Relaxed structures: Ti4MnCu

In Ti4MnCu, one Ti atom in 16 (13-fold site) was replaced by Zr or Hf. All runs used one cell of 24 atoms, in which the atoms and the lattice relaxed.

Ti4MnCu (P4/mmm), relaxed in r2SCAN+SOC:
{"group": "P4/mmm", "cell": {"a": 2.971, "c": 10.061}, "sites": [["Cu", "1d", 0.5, 0.5, 0.5], ["Mn", "1a", 0, 0, 0], ["Ti", "2g", 0, 0, 0.3322], ["Ti", "2h", 0.5, 0.5, 0.1423]]}

Ti4MnCu (P4/mmm), relaxed in HSE06:
{"group": "P4/mmm", "cell": {"a": 2.961, "c": 10.175}, "sites": [["Cu", "1d", 0.5, 0.5, 0.5], ["Mn", "1a", 0, 0, 0], ["Ti", "2g", 0, 0, 0.3293], ["Ti", "2h", 0.5, 0.5, 0.14]]}

Ti4MnCu (P4/mmm), relaxed in HISS:
{"group": "P4/mmm", "cell": {"a": 2.961, "c": 10.17}, "sites": [["Cu", "1d", 0.5, 0.5, 0.5], ["Mn", "1a", 0, 0, 0], ["Ti", "2g", 0, 0, 0.3298], ["Ti", "2h", 0.5, 0.5, 0.1398]]}

Zr substituting for Ti (13-fold site) in Ti4MnCu (P4/mmm), 1 in 16, relaxed in r2SCAN:
{"group": "I4mm", "cell": {"a": 5.991, "c": 20.105}, "sites": [["Cu", "2a", 0, 0, 0.0069], ["Cu", "2a", 0, 0, 0.4959], ["Cu", "4b", 0, 0.5, 0.0021], ["Mn", "8c", 0.2477, 0.2477, 0.7473], ["Ti", "2a", 0, 0, 0.1757], ["Ti", "2a", 0, 0, 0.6786], ["Ti", "2a", 0, 0, 0.8202], ["Ti", "4b", 0, 0.5, 0.1777], ["Ti", "4b", 0, 0.5, 0.3206], ["Ti", "8c", 0.2428, 0.2428, 0.9184], ["Ti", "8c", 0.2472, 0.2472, 0.5836], ["Zr", "2a", 0, 0, 0.325]]}

Zr substituting for Ti (13-fold site) in Ti4MnCu (P4/mmm), 1 in 16, relaxed in PBEsol:
{"group": "I4mm", "cell": {"a": 5.94, "c": 19.865}, "sites": [["Cu", "2a", 0, 0, 0.0065], ["Cu", "2a", 0, 0, 0.4966], ["Cu", "4b", 0, 0.5, 0.0018], ["Mn", "8c", 0.2476, 0.2476, 0.7472], ["Ti", "2a", 0, 0, 0.1751], ["Ti", "2a", 0, 0, 0.6776], ["Ti", "2a", 0, 0, 0.8208], ["Ti", "4b", 0, 0.5, 0.1771], ["Ti", "4b", 0, 0.5, 0.3213], ["Ti", "8c", 0.2429, 0.2429, 0.918], ["Ti", "8c", 0.2475, 0.2475, 0.5841], ["Zr", "2a", 0, 0, 0.3256]]}

Zr substituting for Ti (13-fold site) in Ti4MnCu (P4/mmm), 1 in 16, relaxed in r2SCAN+SOC:
{"group": "I4mm", "cell": {"a": 5.99, "c": 20.108}, "sites": [["Cu", "2a", 0, 0, 0.0069], ["Cu", "2a", 0, 0, 0.496], ["Cu", "4b", 0, 0.5, 0.0021], ["Mn", "8c", 0.2477, 0.2477, 0.7473], ["Ti", "2a", 0, 0, 0.1757], ["Ti", "2a", 0, 0, 0.6786], ["Ti", "2a", 0, 0, 0.8202], ["Ti", "4b", 0, 0.5, 0.1777], ["Ti", "4b", 0, 0.5, 0.3206], ["Ti", "8c", 0.2428, 0.2428, 0.9184], ["Ti", "8c", 0.2472, 0.2472, 0.5836], ["Zr", "2a", 0, 0, 0.325]]}

Zr substituting for Ti (13-fold site) in Ti4MnCu (P4/mmm), 1 in 16, relaxed in HSE06:
{"group": "I4mm", "cell": {"a": 5.97, "c": 20.343}, "sites": [["Cu", "2a", 0, 0, 0.0056], ["Cu", "2a", 0, 0, 0.4963], ["Cu", "4b", 0, 0.5, 0.0019], ["Mn", "8c", 0.2476, 0.2476, 0.7479], ["Ti", "2a", 0, 0, 0.1771], ["Ti", "2a", 0, 0, 0.6802], ["Ti", "2a", 0, 0, 0.8196], ["Ti", "4b", 0, 0.5, 0.1789], ["Ti", "4b", 0, 0.5, 0.3197], ["Ti", "8c", 0.2434, 0.2434, 0.9166], ["Ti", "8c", 0.2477, 0.2477, 0.5848], ["Zr", "2a", 0, 0, 0.3232]]}

Zr substituting for Ti (13-fold site) in Ti4MnCu (P4/mmm), 1 in 16, relaxed in HISS:
{"group": "I4mm", "cell": {"a": 5.973, "c": 20.337}, "sites": [["Cu", "2a", 0, 0, 0.0063], ["Cu", "2a", 0, 0, 0.4954], ["Cu", "4b", 0, 0.5, 0.0022], ["Mn", "8c", 0.2476, 0.2476, 0.748], ["Ti", "2a", 0, 0, 0.177], ["Ti", "2a", 0, 0, 0.6804], ["Ti", "2a", 0, 0, 0.8195], ["Ti", "4b", 0, 0.5, 0.1787], ["Ti", "4b", 0, 0.5, 0.3194], ["Ti", "8c", 0.2431, 0.2431, 0.9169], ["Ti", "8c", 0.2474, 0.2474, 0.5845], ["Zr", "2a", 0, 0, 0.3233]]}

Hf substituting for Ti (13-fold site) in Ti4MnCu (P4/mmm), 1 in 16, relaxed in r2SCAN:
{"group": "I4mm", "cell": {"a": 5.982, "c": 20.135}, "sites": [["Cu", "2a", 0, 0, 0.0059], ["Cu", "2a", 0, 0, 0.4966], ["Cu", "4b", 0, 0.5, 0.002], ["Hf", "2a", 0, 0, 0.3242], ["Mn", "8c", 0.2476, 0.2476, 0.7474], ["Ti", "2a", 0, 0, 0.1765], ["Ti", "2a", 0, 0, 0.6786], ["Ti", "2a", 0, 0, 0.8201], ["Ti", "4b", 0, 0.5, 0.1779], ["Ti", "4b", 0, 0.5, 0.3207], ["Ti", "8c", 0.2441, 0.2441, 0.9181], ["Ti", "8c", 0.2476, 0.2476, 0.5838]]}

Hf substituting for Ti (13-fold site) in Ti4MnCu (P4/mmm), 1 in 16, relaxed in PBEsol:
{"group": "I4mm", "cell": {"a": 5.932, "c": 19.892}, "sites": [["Cu", "2a", 0, 0, 0.0058], ["Cu", "2a", 0, 0, 0.4972], ["Cu", "4b", 0, 0.5, 0.0018], ["Hf", "2a", 0, 0, 0.3248], ["Mn", "8c", 0.2475, 0.2475, 0.7472], ["Ti", "2a", 0, 0, 0.1757], ["Ti", "2a", 0, 0, 0.6776], ["Ti", "2a", 0, 0, 0.8208], ["Ti", "4b", 0, 0.5, 0.1772], ["Ti", "4b", 0, 0.5, 0.3214], ["Ti", "8c", 0.244, 0.244, 0.9178], ["Ti", "8c", 0.2479, 0.2479, 0.5843]]}

Hf substituting for Ti (13-fold site) in Ti4MnCu (P4/mmm), 1 in 16, relaxed in r2SCAN+SOC:
{"group": "I4mm", "cell": {"a": 5.98, "c": 20.137}, "sites": [["Cu", "2a", 0, 0, 0.0058], ["Cu", "2a", 0, 0, 0.4968], ["Cu", "4b", 0, 0.5, 0.0019], ["Hf", "2a", 0, 0, 0.3241], ["Mn", "8c", 0.2477, 0.2477, 0.7475], ["Ti", "2a", 0, 0, 0.1766], ["Ti", "2a", 0, 0, 0.6785], ["Ti", "2a", 0, 0, 0.8202], ["Ti", "4b", 0, 0.5, 0.1779], ["Ti", "4b", 0, 0.5, 0.3207], ["Ti", "8c", 0.2443, 0.2443, 0.918], ["Ti", "8c", 0.2477, 0.2477, 0.5838]]}

Hf substituting for Ti (13-fold site) in Ti4MnCu (P4/mmm), 1 in 16, relaxed in HSE06:
{"group": "I4mm", "cell": {"a": 5.965, "c": 20.362}, "sites": [["Cu", "2a", 0, 0, 0.0049], ["Cu", "2a", 0, 0, 0.497], ["Cu", "4b", 0, 0.5, 0.0018], ["Hf", "2a", 0, 0, 0.3229], ["Mn", "8c", 0.2475, 0.2475, 0.7478], ["Ti", "2a", 0, 0, 0.1778], ["Ti", "2a", 0, 0, 0.68], ["Ti", "2a", 0, 0, 0.8195], ["Ti", "4b", 0, 0.5, 0.179], ["Ti", "4b", 0, 0.5, 0.3197], ["Ti", "8c", 0.2444, 0.2444, 0.9165], ["Ti", "8c", 0.2481, 0.2481, 0.585]]}

Hf substituting for Ti (13-fold site) in Ti4MnCu (P4/mmm), 1 in 16, relaxed in HISS:
{"group": "I4mm", "cell": {"a": 5.967, "c": 20.355}, "sites": [["Cu", "2a", 0, 0, 0.0054], ["Cu", "2a", 0, 0, 0.4961], ["Cu", "4b", 0, 0.5, 0.0021], ["Hf", "2a", 0, 0, 0.3229], ["Mn", "8c", 0.2476, 0.2476, 0.748], ["Ti", "2a", 0, 0, 0.1778], ["Ti", "2a", 0, 0, 0.6802], ["Ti", "2a", 0, 0, 0.8195], ["Ti", "4b", 0, 0.5, 0.1789], ["Ti", "4b", 0, 0.5, 0.3194], ["Ti", "8c", 0.2442, 0.2442, 0.9167], ["Ti", "8c", 0.2478, 0.2478, 0.5847]]}
